Relaxed structures: KNbO3

In KNbO3, one K atom in 8 was replaced by Na or Ca. All runs used one cell of 40 atoms, in which the atoms and the lattice relaxed.

Na substituting for K in KNbO3 (P4mm), 1 in 8, relaxed in PBEsol:
{"group": "I4mm", "cell": {"a": 11.21, "c": 8.123}, "sites": [["K", "2a", 0, 0, 0.4991], ["K", "4b", 0, 0.5, 0.4994], ["K", "8c", 0.25, 0.25, 0.9992], ["Na", "2a", 0, 0, 0.0255], ["Nb", "8d", 0, 0.2489, 0.7573], ["Nb", "8d", 0, 0.25, 0.2563], ["O", "8c", 0.1238, 0.1238, 0.2342], ["O", "8c", 0.1249, 0.1249, 0.7366], ["O", "8d", 0, 0.2481, 0.9859], ["O", "8d", 0, 0.2492, 0.4853], ["O", "16e", 0.1252, 0.3747, 0.7372]]}

Na substituting for K in KNbO3 (P4mm), 1 in 8, relaxed in r2SCAN:
{"group": "I4mm", "cell": {"a": 11.226, "c": 8.201}, "sites": [["K", "2a", 0, 0, 0.4996], ["K", "4b", 0, 0.5, 0.0001], ["K", "8c", 0.25, 0.25, 0.9998], ["Na", "2a", 0, 0, 0.0323], ["Nb", "8d", 0, 0.2486, 0.7593], ["Nb", "8d", 0, 0.2501, 0.2579], ["O", "8c", 0.1236, 0.1236, 0.2335], ["O", "8c", 0.125, 0.125, 0.7357], ["O", "8d", 0, 0.2477, 0.984], ["O", "8d", 0, 0.2492, 0.483], ["O", "16e", 0.1252, 0.3746, 0.7369]]}

Na substituting for K in KNbO3 (P4mm), 1 in 8, relaxed in HSE06:
{"group": "I4mm", "cell": {"a": 11.167, "c": 8.271}, "sites": [["K", "2a", 0, 0, 0.5009], ["K", "4b", 0, 0.5, 0.0017], ["K", "8c", 0.25, 0.25, 0.0015], ["Na", "2a", 0, 0, 0.0365], ["Nb", "8d", 0, 0.2485, 0.7615], ["Nb", "8d", 0, 0.2502, 0.26], ["O", "8c", 0.1236, 0.1236, 0.233], ["O", "8c", 0.125, 0.125, 0.7349], ["O", "8d", 0, 0.2473, 0.981], ["O", "8d", 0, 0.2493, 0.4798], ["O", "16e", 0.1251, 0.3746, 0.7366]]}

Ca substituting for K in KNbO3 (P4mm), 1 in 8, relaxed in PBEsol (doubtful):
{"group": "I4mm", "cell": {"a": 11.269, "c": 7.968}, "sites": [["Ca", "2a", 0, 0, 0.9824], ["K", "2a", 0, 0, 0.5057], ["K", "4b", 0, 0.5, 0.0061], ["K", "8c", 0.2495, 0.2495, 0.5062], ["Nb", "8d", 0, 0.2491, 0.2554], ["Nb", "8d", 0, 0.2513, 0.7549], ["O", "8c", 0.121, 0.121, 0.7664], ["O", "8c", 0.1227, 0.1227, 0.2519], ["O", "8d", 0, 0.2459, 0.0078], ["O", "8d", 0, 0.2478, 0.5077], ["O", "16e", 0.1258, 0.3741, 0.7572]]}
